Relaxed structures: Ge

Biaxial strain was applied to pure Ge in the (001) plane. Positive strain is tensile. The atoms and the rest of the lattice relaxed, so that the only stress is the imposed one.

Ge (P43212), relaxed in LDA (GPAW):
{"group": "P4_32_12", "cell": {"a": 5.878, "c": 6.942}, "sites": [["Ge", "4a", 0.0884, 0.0884, 0], ["Ge", "8b", 0.1306, 0.6708, 0.0046]]}

Ge (P43212), relaxed in LAK (VASP):
{"group": "P4_32_12", "cell": {"a": 6.075, "c": 7.333}, "sites": [["Ge", "4a", 0.0821, 0.0821, 0], ["Ge", "8b", 0.1264, 0.667, 0.9863]]}

Ge (P43212), -1.5% biaxial strain in the (001) plane, relaxed in HSE06 (our DFT code):
{"group": "P4_32_12", "cell": {"a": 5.849, "c": 7.137}, "sites": [["Ge", "4a", 0.0853, 0.0853, 0], ["Ge", "8b", 0.1299, 0.6671, 0.9969]]}

Ge (P43212), -1.5% biaxial strain in the (001) plane, relaxed in PBEsol (our DFT code):
{"group": "P4_32_12", "cell": {"a": 5.833, "c": 7.068}, "sites": [["Ge", "4a", 0.0886, 0.0886, 0], ["Ge", "8b", 0.1324, 0.6687, 0.005]]}

Ge (P43212), -1.5% biaxial strain in the (001) plane, relaxed in r2SCAN (our DFT code):
{"group": "P4_32_12", "cell": {"a": 5.858, "c": 7.163}, "sites": [["Ge", "4a", 0.0845, 0.0845, 0], ["Ge", "8b", 0.1285, 0.6671, 0.9933]]}

Ge (P43212), -1.5% biaxial strain in the (001) plane, relaxed in LDA (GPAW):
{"group": "P4_32_12", "cell": {"a": 5.789, "c": 7.013}, "sites": [["Ge", "4a", 0.0886, 0.0886, 0], ["Ge", "8b", 0.1321, 0.6687, 0.0048]]}

Ge (P43212), -1.5% biaxial strain in the (001) plane, relaxed in LAK (VASP):
{"group": "P4_32_12", "cell": {"a": 5.983, "c": 7.388}, "sites": [["Ge", "4a", 0.0821, 0.0821, 0], ["Ge", "8b", 0.1271, 0.6655, 0.9863]]}

Ge (P43212), +1.5% biaxial strain in the (001) plane, relaxed in HSE06 (our DFT code):
{"group": "P4_32_12", "cell": {"a": 6.027, "c": 7.013}, "sites": [["Ge", "4a", 0.0852, 0.0852, 0], ["Ge", "8b", 0.1279, 0.6704, 0.997]]}

Ge (P43212), +1.5% biaxial strain in the (001) plane, relaxed in PBEsol (our DFT code):
{"group": "P4_32_12", "cell": {"a": 6.01, "c": 6.929}, "sites": [["Ge", "4a", 0.0882, 0.0882, 0], ["Ge", "8b", 0.1297, 0.6724, 0.0049]]}

Ge (P43212), +1.5% biaxial strain in the (001) plane, relaxed in r2SCAN (our DFT code):
{"group": "P4_32_12", "cell": {"a": 6.037, "c": 7.043}, "sites": [["Ge", "4a", 0.0846, 0.0846, 0], ["Ge", "8b", 0.1269, 0.6701, 0.9937]]}

Ge (P43212), +1.5% biaxial strain in the (001) plane, relaxed in LDA (GPAW):
{"group": "P4_32_12", "cell": {"a": 5.965, "c": 6.871}, "sites": [["Ge", "4a", 0.0882, 0.0882, 0], ["Ge", "8b", 0.1294, 0.6726, 0.0048]]}

Ge (P43212), +1.5% biaxial strain in the (001) plane, relaxed in LAK (VASP):
{"group": "P4_32_12", "cell": {"a": 6.166, "c": 7.279}, "sites": [["Ge", "4a", 0.0823, 0.0823, 0], ["Ge", "8b", 0.1259, 0.6683, 0.9866]]}

Ge (P43212), +3% biaxial strain in the (001) plane, relaxed in HSE06 (our DFT code):
{"group": "P4_32_12", "cell": {"a": 6.116, "c": 6.954}, "sites": [["Ge", "4a", 0.0852, 0.0852, 0], ["Ge", "8b", 0.1271, 0.6717, 0.9973]]}

Ge (P43212), +3% biaxial strain in the (001) plane, relaxed in PBEsol (our DFT code):
{"group": "P4_32_12", "cell": {"a": 6.099, "c": 6.857}, "sites": [["Ge", "4a", 0.0882, 0.0882, 0], ["Ge", "8b", 0.1287, 0.674, 0.0054]]}

Ge (P43212), +3% biaxial strain in the (001) plane, relaxed in r2SCAN (our DFT code):
{"group": "P4_32_12", "cell": {"a": 6.126, "c": 6.986}, "sites": [["Ge", "4a", 0.0846, 0.0846, 0], ["Ge", "8b", 0.1263, 0.6712, 0.9939]]}

Ge (P43212), +3% biaxial strain in the (001) plane, relaxed in LDA (GPAW):
{"group": "P4_32_12", "cell": {"a": 6.053, "c": 6.798}, "sites": [["Ge", "4a", 0.0881, 0.0881, 0], ["Ge", "8b", 0.1284, 0.6742, 0.0052]]}

Ge (P43212), +3% biaxial strain in the (001) plane, relaxed in LAK (VASP):
{"group": "P4_32_12", "cell": {"a": 6.257, "c": 7.228}, "sites": [["Ge", "4a", 0.0824, 0.0824, 0], ["Ge", "8b", 0.1253, 0.6693, 0.9868]]}

Ge (P43212), +3% biaxial strain in the (001) plane, other dimensions held, relaxed in HSE06 (our DFT code):
{"group": "P4_32_12", "cell": {"a": 6.116, "c": 7.073}, "sites": [["Ge", "4a", 0.0839, 0.0839, 0], ["Ge", "8b", 0.1273, 0.6699, 0.9934]]}

Ge (P43212), +3% biaxial strain in the (001) plane, other dimensions held, relaxed in PBEsol (our DFT code):
{"group": "P4_32_12", "cell": {"a": 6.099, "c": 6.998}, "sites": [["Ge", "4a", 0.0864, 0.0864, 0], ["Ge", "8b", 0.1287, 0.6715, 0.0003]]}

Ge (P43212), +3% biaxial strain in the (001) plane, other dimensions held, relaxed in r2SCAN (our DFT code):
{"group": "P4_32_12", "cell": {"a": 6.126, "c": 7.101}, "sites": [["Ge", "4a", 0.0835, 0.0835, 0], ["Ge", "8b", 0.1263, 0.6696, 0.9904]]}

Ge (P43212), +3% biaxial strain in the (001) plane, other dimensions held, relaxed in LDA (GPAW):
{"group": "P4_32_12", "cell": {"a": 6.053, "c": 6.942}, "sites": [["Ge", "4a", 0.0863, 0.0863, 0], ["Ge", "8b", 0.1284, 0.6716, 0.9999]]}

Ge (P43212), +3% biaxial strain in the (001) plane, other dimensions held, relaxed in LAK (VASP):
{"group": "P4_32_12", "cell": {"a": 6.257, "c": 7.332}, "sites": [["Ge", "4a", 0.0816, 0.0816, 0], ["Ge", "8b", 0.1253, 0.6681, 0.9839]]}
